Relaxed structures: Ti4CoPd

In Ti4CoPd, every Ti atom was replaced by Mn, Zr or Hf. Each began in the structure of Ti4CoPd, and the atoms and the lattice relaxed within its symmetry.

Ti4CoPd (P4/mmm), spin-polarized, relaxed in OFR2 (VASP):
{"group": "P4/mmm", "cell": {"a": 3.0, "c": 9.896}, "sites": [["Co", "1a", 0, 0, 0], ["Pd", "1d", 0.5, 0.5, 0.5], ["Ti", "2g", 0, 0, 0.3287], ["Ti", "2h", 0.5, 0.5, 0.1486]]}

Ti4CoPd (P4/mmm), spin-polarized, relaxed in HSE06 (our DFT code):
{"group": "P4/mmm", "cell": {"a": 3.042, "c": 9.921}, "sites": [["Co", "1a", 0, 0, 0], ["Pd", "1d", 0.5, 0.5, 0.5], ["Ti", "2g", 0, 0, 0.33], ["Ti", "2h", 0.5, 0.5, 0.1515]]}

Mn4CoPd (P4/mmm), spin-polarized, relaxed in r2SCAN (our DFT code) (doubtful):
{"group": "P4/mmm", "cell": {"a": 3.048, "c": 9.501}, "sites": [["Co", "1a", 0, 0, 0], ["Mn", "2g", 0, 0, 0.3345], ["Mn", "2h", 0.5, 0.5, 0.1401], ["Pd", "1d", 0.5, 0.5, 0.5]]}

Hf4CoPd (P4/mmm), spin-polarized, relaxed in r2SCAN (our DFT code):
{"group": "P4/mmm", "cell": {"a": 3.202, "c": 10.876}, "sites": [["Co", "1a", 0, 0, 0], ["Hf", "2g", 0, 0, 0.3366], ["Hf", "2h", 0.5, 0.5, 0.1463], ["Pd", "1d", 0.5, 0.5, 0.5]]}

Hf4CoPd (P4/mmm), spin-polarized, relaxed in HSE06 (our DFT code):
{"group": "P4/mmm", "cell": {"a": 3.219, "c": 11.031}, "sites": [["Co", "1a", 0, 0, 0], ["Hf", "2g", 0, 0, 0.3383], ["Hf", "2h", 0.5, 0.5, 0.1485], ["Pd", "1d", 0.5, 0.5, 0.5]]}

Zr4CoPd (P4/mmm), held on the lattice of Ti4CoPd, relaxed in PBEsol (our DFT code):
{"group": "P4/mmm", "cell": {"a": 2.992, "c": 9.828}, "sites": [["Co", "1a", 0, 0, 0], ["Pd", "1d", 0.5, 0.5, 0.5], ["Zr", "2g", 0, 0, 0.3337], ["Zr", "2h", 0.5, 0.5, 0.1444]]}

Zr4CoPd (P4/mmm), held on the lattice of Ti4CoPd, relaxed in r2SCAN (our DFT code):
{"group": "P4/mmm", "cell": {"a": 3.036, "c": 9.876}, "sites": [["Co", "1a", 0, 0, 0], ["Pd", "1d", 0.5, 0.5, 0.5], ["Zr", "2g", 0, 0, 0.3343], ["Zr", "2h", 0.5, 0.5, 0.1448]]}

Zr4CoPd (P4/mmm), held on the lattice of Ti4CoPd, relaxed in HSE06 (our DFT code):
{"group": "P4/mmm", "cell": {"a": 3.042, "c": 9.921}, "sites": [["Co", "1a", 0, 0, 0], ["Pd", "1d", 0.5, 0.5, 0.5], ["Zr", "2g", 0, 0, 0.335], ["Zr", "2h", 0.5, 0.5, 0.1456]]}
